Orthorhombic NbMo2In9 from first principles

This crystal was built from TiAl3 (I4/mmm) by replacing Al by In, then replacing Ti by Mo, then replacing 33.3% of the Mo by Nb in an ordered pattern.

The geometry is from r2SCAN (our DFT code, 500 eV cutoff) under symmetry constraints. Values from the hybrid HSE06 (our DFT code), PBEsol (our DFT code) and the machine-learned potential PET-OMat-S follow a separate relaxation.

Computing times, on virtual CPUs of a shared AMD EPYC server
Method | k-points | One run
r2SCAN (our DFT code) | 7×7×7 | 2.3 min on 2 CPUs
PBEsol (our DFT code) | 7×7×7 | 94 s on 2 CPUs
r2SCAN+D3(BJ)-ATM (our DFT code) | 7×7×7 | 68 s on 2 CPUs
TASK (VASP) | 7×7×7 | not given
HSE06 (our DFT code) | 7×7×7 | 1.7 min on 16 CPUs
HSE12s (our DFT code) | 7×7×7 | 2.6 min on 16 CPUs
PET-OMat-S | n/a | under 1 s on 1 CPU
PBEsol+DMFT (w2dynamics) | 8×8×8 | not given
One run is the wall time to compute the 12-atom cell from scratch, at fixed geometry with those k-points, plus any analysis of its bands, orbitals and charges, which differs between methods. DMFT's k-points and times are for primitive cells, which can have fewer atoms, and one run covers its bands and all the iterations of its loop.

r2SCAN tends to overstate a metal's moments. HSE06 tends to make a metal's bands too wide and its moments too large, so a GGA is often nearer to measurement. The density of states is a broadened average over interpolated bands, and can be 20% or more from the value at the Fermi level itself. The spins were started parallel, and another order may lie lower.

Orthorhombic, Fmmm (No. 69), with a = 5.911 Å, b = 9.303 Å, c = 17.760 Å
In 4b (0, 0, 1/2), 8i (0, 0, 0.1705), 16j (1/4, 1/4, 0.0834), 8f (1/4, 1/4, 1/4)
Nb 4a (0, 0, 0)
Mo 8i (0, 0, 0.3371)

Property | r2SCAN | HSE06 | PBEsol | PET-OMat-S
Formation energy (eV/atom) | 0.143 | 0.164 | 0.188 | 0.234
Spin moment per atom (μB) | 0.15 | 0.16 | 0.13 | n/a
Volume per atom (Å³) | 20.35 | 20.24 | 19.85 | 20.92
Bulk modulus (GPa) | n/a | n/a | 108 | 85
Density of states within 0.4 eV of E_F (states/eV per atom) | 0.26 | 0.17 | 0.45 | n/a
Shear modulus (GPa) | n/a | n/a | 48 | 34
Debye temperature from elasticity (K) | n/a | n/a | 281 | 240

It has no band gap in r2SCAN. It has none in HSE06 or HSE12s either. Dynamical mean-field theory (PBEsol+DMFT in w2dynamics; U = 3.2 eV and J = 0.53 eV on Mo d; U = 3 eV and J = 0.48 eV on Nb d) describes the paramagnet at 600 K. Such results depend on U and J. The paramagnet is a metal whose quasiparticles are damped, so its mass enhancement is rough. It has a mass enhancement of 1.8 and unscreened d moments of up to 0.7 μB.

At 0 K, r2SCAN finds no imaginary vibration at the zone centre. In r2SCAN it is unstable against its elements.